Crystal record: AgAuBr4 (C2/c)

This crystal was built from AgAuCl4 (C2/c) by replacing Cl by Br.

Method
We optimised the atoms and lattice with plane-wave r2SCAN+D3(BJ) in our DFT code, keeping the symmetry. For comparison we relaxed it with the hybrid HSE06+D3(BJ) (our DFT code), rVV10 (our DFT code) and the machine-learned potential SevenNet-0+D3(BJ).

Computing times, on virtual CPUs of a shared Intel Xeon server
Method | k-points | One run
r2SCAN+D3(BJ) (our DFT code) | 7×7×2 | 2.3 min on 1 CPU
rVV10 (our DFT code) | 7×7×2 | 96 s on 1 CPU
r2SCAN+D3(BJ)-ATM+SOC (our DFT code) | 7×7×2 | 1.8 min on 4 CPUs
TASK (GPAW) | 7×7×2 | not given
r2SCANh (our DFT code) | 4×4×1 | 72 s on 2 CPUs
HSE06+D3(BJ) (our DFT code) | 5×5×2 | 1.9 min on 2 CPUs
SevenNet-0+D3(BJ) | n/a | under 1 s on 1 CPU
One run is the wall time to compute the 12-atom cell from scratch, at fixed geometry with those k-points, plus any analysis of its bands, orbitals and charges, which differs between methods. Semilocal runs correct the energies, forces and stresses of HSE06+D3(BJ) (our DFT code) for a coarse k-mesh, and a single run's time leaves them out.

The formation energy's elemental references include the Br2 molecule. HSE06+D3(BJ) (our DFT code): In tests on layered crystals, this functional made a layer's own lattice about 1% too small, and put the layers about 3% too close. The HSE06+D3(BJ) k-mesh is coarse, which can put its gap about 0.05 eV off.

Structure
{"space_group": "C2/c (No. 15)", "abc_angstrom": [13.236, 4.169, 13.626], "angles": [90, 117.42, 90], "sites": [["Br", "8f", 0.1208, 0.015, 0.4069], ["Br", "8f", 0.3585, 0.174, 0.3479], ["Ag", "4e", 0, 0.4858, 0.25], ["Au", "4a", 0, 0, 0]]}

Ag has 6 Br at 2.80 to 2.97 Å; Au has 4 Br at 2.46 Å.

Properties
Property | r2SCAN+D3(BJ) | HSE06+D3(BJ) | rVV10 | SevenNet-0+D3(BJ)
Band gap (eV) | 0.43 | 1.29 | 0.12 | n/a
Formation energy (eV/atom) | −0.482 | −0.435 | −0.494 | −0.427
Volume per atom (Å³) | 27.81 | 27.05 | 28.09 | 27.33
Bulk modulus (GPa) | n/a | n/a | 24 | n/a
Harmonic-mean electron mass (m_e) | 0.806 | 0.704 | n/a | n/a
Harmonic-mean hole mass (m_e) | 1.00 | 0.88 | n/a | n/a

In r2SCAN+D3(BJ) the gap is direct; the valence edge is mainly Br p and Ag d; the conduction edge is mainly Br p and Au d.

Stability
At 0 K, r2SCAN+D3(BJ) finds no imaginary vibration at the zone centre, though SevenNet-0+D3(BJ) finds almost no stiffness against one strain.